Relaxed structures: CrVO3

Shear strain was applied to CrVO3 between [1-100] and [11-20]. The strain is the decrease of the right angle between them, in hundredths of a radian. Only the atoms relaxed in the strained cells.

CrVO3 (R3c), spin-polarized, relaxed in PBE:
{"group": "R3c", "cell": {"a": 4.921, "c": 13.998}, "sites": [["Cr", "6a", 0, 0, 0.344], ["O", "18b", 0.0021, 0.3169, 0.75], ["V", "6a", 0, 0, 0.156]]}

CrVO3 (R3c), +1.5% shear strain between [1-100] and [11-20], spin-polarized, relaxed in PBE:
10
Lattice="-1.4022 2.4501 -4.6661 2.8414 0.0213 -4.6661 -1.4392 -2.4714 -4.6661" pbc="T T T"
V 0.002 0.002 -11.815
Cr 0.002 -0.001 -9.183
O -0.09 -1.696 -8.169
O 1.497 0.799 -8.166
O -1.425 0.895 -8.162
O 1.407 -0.896 -5.837
O -1.489 -0.785 -5.829
O 0.1 1.679 -5.832
V -0.002 0.002 -4.816
Cr -0.001 -0.001 -2.184

CrVO3 (R3c), +3% shear strain between [1-100] and [11-20], spin-polarized, relaxed in PBE:
10
Lattice="-1.3838 2.4394 -4.6661 2.8414 0.0426 -4.6661 -1.4576 -2.482 -4.6661" pbc="T T T"
V 0.004 0.005 -11.815
Cr 0.003 -0.001 -9.183
O -0.11 -1.7 -8.172
O 1.495 0.812 -8.167
O -1.42 0.884 -8.157
O 1.402 -0.886 -5.841
O -1.487 -0.8 -5.827
O 0.12 1.682 -5.83
V -0.004 0.005 -4.816
Cr -0.003 -0.001 -2.184

CrVO3 (R3c), +4.5% shear strain between [1-100] and [11-20], spin-polarized, relaxed in PBE:
10
Lattice="-1.3653 2.4288 -4.6661 2.8414 0.0639 -4.6661 -1.4761 -2.4927 -4.6661" pbc="T T T"
V 0.006 0.006 -11.816
Cr 0.004 -0.001 -9.183
O -0.13 -1.704 -8.174
O 1.494 0.825 -8.169
O -1.415 0.874 -8.153
O 1.398 -0.876 -5.844
O -1.487 -0.815 -5.824
O 0.14 1.685 -5.828
V -0.006 0.007 -4.817
Cr -0.004 -0.001 -2.184
